Relaxed structures: VSn2PtS8

A uniaxial stress strained VSn2PtS8 along [100]. Positive strain is tensile. Indices refer to the conventional cell of the ordered crystal (P2/m). On the hexagonal axes of the simpler crystal in which V and Pt aren't told apart, [100] is of the type <10-10>. The atoms and the rest of the lattice relaxed, so that the only stress is the imposed one.

VSn2PtS8 (P2/m), spin-polarized, unstable to distortion according to a learned potential, relaxed in rev-vdW-DF2 (VASP):
{"group": "P2/m", "cell": {"a": 6.226, "b": 3.559, "c": 11.103, "beta": 90.1}, "sites": [["Pt", "1a", 0, 0, 0], ["S", "2m", 0.3335, 0, 0.6376], ["S", "2m", 0.3336, 0, 0.1147], ["S", "2n", 0.1671, 0.5, 0.3634], ["S", "2n", 0.169, 0.5, 0.8876], ["Sn", "1c", 0, 0, 0.5], ["Sn", "1h", 0.5, 0.5, 0.5], ["V", "1e", 0.5, 0.5, 0]]}

VSn2PtS8 (P2/m), -1.2% uniaxial strain along [100], spin-polarized, relaxed in rev-vdW-DF2 (VASP):
{"group": "P2/m", "cell": {"a": 6.151, "b": 3.567, "c": 11.182, "beta": 90.22}, "sites": [["Pt", "1a", 0, 0, 0], ["S", "2m", 0.333, 0, 0.3628], ["S", "2m", 0.334, 0, 0.8849], ["S", "2n", 0.1676, 0.5, 0.6361], ["S", "2n", 0.169, 0.5, 0.1125], ["Sn", "1c", 0, 0, 0.5], ["Sn", "1h", 0.5, 0.5, 0.5], ["V", "1e", 0.5, 0.5, 0]]}

VSn2PtS8 (P2/m), -1.2% uniaxial strain along [100], spin-polarized, relaxed in r2SCAN+rVV10 (VASP):
{"group": "P2/m", "cell": {"a": 6.123, "b": 3.561, "c": 11.372, "beta": 90.42}, "sites": [["Pt", "1a", 0, 0, 0], ["S", "2m", 0.3323, 0, 0.3672], ["S", "2m", 0.3327, 0, 0.8875], ["S", "2n", 0.1657, 0.5, 0.1108], ["S", "2n", 0.1684, 0.5, 0.6318], ["Sn", "1c", 0, 0, 0.5], ["Sn", "1h", 0.5, 0.5, 0.5], ["V", "1e", 0.5, 0.5, 0]]}

VSn2PtS8 (P2/m), -2.4% uniaxial strain along [100], spin-polarized, relaxed in rev-vdW-DF2 (VASP):
{"group": "P2/m", "cell": {"a": 6.076, "b": 3.576, "c": 11.255, "beta": 90.6}, "sites": [["Pt", "1a", 0, 0, 0], ["S", "2m", 0.3323, 0, 0.3632], ["S", "2m", 0.3343, 0, 0.8844], ["S", "2n", 0.1682, 0.5, 0.6357], ["S", "2n", 0.1691, 0.5, 0.1126], ["Sn", "1c", 0, 0, 0.5], ["Sn", "1h", 0.5, 0.5, 0.5], ["V", "1e", 0.5, 0.5, 0]]}

VSn2PtS8 (P2/m), -2.4% uniaxial strain along [100], spin-polarized, relaxed in r2SCAN+rVV10 (VASP):
{"group": "P2/m", "cell": {"a": 6.049, "b": 3.571, "c": 11.448, "beta": 90.85}, "sites": [["Pt", "1a", 0, 0, 0], ["S", "2m", 0.3312, 0, 0.3676], ["S", "2m", 0.3329, 0, 0.8871], ["S", "2n", 0.1659, 0.5, 0.1108], ["S", "2n", 0.1694, 0.5, 0.6314], ["Sn", "1c", 0, 0, 0.5], ["Sn", "1h", 0.5, 0.5, 0.5], ["V", "1e", 0.5, 0.5, 0]]}

VSn2PtS8 (P2/m), -3.6% uniaxial strain along [100], spin-polarized, relaxed in rev-vdW-DF2 (VASP):
{"group": "P2/m", "cell": {"a": 6.002, "b": 3.587, "c": 11.317, "beta": 91.04}, "sites": [["Pt", "1a", 0, 0, 0], ["S", "2m", 0.3316, 0, 0.3634], ["S", "2m", 0.3343, 0, 0.8839], ["S", "2n", 0.169, 0.5, 0.6355], ["S", "2n", 0.1691, 0.5, 0.1129], ["Sn", "1c", 0, 0, 0.5], ["Sn", "1h", 0.5, 0.5, 0.5], ["V", "1e", 0.5, 0.5, 0]]}

VSn2PtS8 (P2/m), -3.6% uniaxial strain along [100], spin-polarized, relaxed in r2SCAN+rVV10 (VASP):
{"group": "P2/m", "cell": {"a": 5.975, "b": 3.582, "c": 11.511, "beta": 91.41}, "sites": [["Pt", "1a", 0, 0, 0], ["S", "2m", 0.3298, 0, 0.3678], ["S", "2m", 0.3326, 0, 0.8867], ["S", "2n", 0.1663, 0.5, 0.111], ["S", "2n", 0.1707, 0.5, 0.6312], ["Sn", "1c", 0, 0, 0.5], ["Sn", "1h", 0.5, 0.5, 0.5], ["V", "1e", 0.5, 0.5, 0]]}

VSn2PtS8 (P2/m), -3.6% uniaxial strain along [100], other dimensions held, spin-polarized, relaxed in rev-vdW-DF2 (VASP):
{"group": "P2/m", "cell": {"a": 6.002, "b": 3.559, "c": 11.103, "beta": 90.09}, "sites": [["Pt", "1a", 0, 0, 0], ["S", "2m", 0.3352, 0, 0.6394], ["S", "2m", 0.3381, 0, 0.1183], ["S", "2n", 0.1654, 0.5, 0.3619], ["S", "2n", 0.1664, 0.5, 0.8847], ["Sn", "1c", 0, 0, 0.5], ["Sn", "1h", 0.5, 0.5, 0.5], ["V", "1e", 0.5, 0.5, 0]]}

VSn2PtS8 (P2/m), -3.6% uniaxial strain along [100], other dimensions held, spin-polarized, relaxed in r2SCAN+rVV10 (VASP):
{"group": "P2/m", "cell": {"a": 5.974, "b": 3.554, "c": 11.293, "beta": 90.07}, "sites": [["Pt", "1a", 0, 0, 0], ["S", "2m", 0.3346, 0, 0.365], ["S", "2m", 0.337, 0, 0.8844], ["S", "2n", 0.163, 0.5, 0.1133], ["S", "2n", 0.1661, 0.5, 0.6338], ["Sn", "1c", 0, 0, 0.5], ["Sn", "1h", 0.5, 0.5, 0.5], ["V", "1e", 0.5, 0.5, 0]]}
